Tetragonal Mo2RhCo from first principles

The starting structure is a calculated one from the Alexandria database (agm003176398).

r2SCAN: meta-GGA DFT (our DFT code), gave the structure
HSE06: hybrid DFT (our DFT code), relaxed for itself
PBEsol: plane-wave DFT (our DFT code), relaxed for itself

Computing times, on virtual CPUs of a shared AMD EPYC server
Method | k-points | One run
r2SCAN (our DFT code) | 13×13×13 | 47 s on 1 CPU
r2SCAN (VASP) | 13×13×13 | not given
PBEsol (our DFT code) | 13×13×13 | 26 s on 1 CPU
r2SCAN+rVV10 (our DFT code) | 13×13×13 | 24 s on 1 CPU
HSE06 (our DFT code) | 12×12×12 | 37 s on 8 CPUs
RPA@r2SCAN (VASP) | n/a | not given
One run is the wall time to compute the 4-atom cell from scratch, at fixed geometry with those k-points, plus any analysis of its bands, orbitals and charges, which differs between methods. The RPA's time for a cell covers about twenty starts of its program, on the primitive cell and several k-meshes, which count as one run.

The properties listed below are for a state with no moment on Co. HSE06 tends to make a metal's bands too wide and its moments too large, so a GGA is often nearer to measurement. The density of states is a broadened average over interpolated bands, and can be 20% or more from the value at the Fermi level itself.

The crystal is tetragonal (I4/mmm). Its primitive cell in JSON:
{"lattice_angstrom": [[-1.8879, 1.8879, 3.8219], [1.8879, -1.8879, 3.8219], [1.8879, 1.8879, -3.8219]], "species": ["Co", "Mo", "Mo", "Rh"], "fractional": [[0.0, 0.0, 0.0], [0.75, 0.25, 0.5], [0.25, 0.75, 0.5], [0.5, 0.5, 0.0]]}

At 0 K, PBEsol finds no imaginary vibration at the zone centre. The RPA's numerical error is about 5 meV per atom in a crystal with a clear gap and 15 in one without, or at times three times that, so it doesn't resolve smaller differences. Its formation energies count from magnetic elements whose own energies can be 0.1 to 0.2 eV per atom off. In RPA@r2SCAN (VASP), at the r2SCAN geometry, this crystal's formation energy from the elements is −0.024 eV/atom.

Property | r2SCAN | HSE06 | PBEsol
Formation energy (eV/atom) | 0.011 | 0.129 | −0.084
Volume per atom (Å³) | 13.62 | 13.40 | 13.42
Bulk modulus (GPa) | n/a | n/a | 288
Density of states within 0.4 eV of E_F (states/eV per atom) | 0.64 | 0.44 | 0.71
Shear modulus (GPa) | n/a | n/a | 139
Debye temperature from elasticity (K) | n/a | n/a | 498

It has no band gap in r2SCAN, and the states at the Fermi level are mainly Mo d and Co d. It has none in HSE06 either.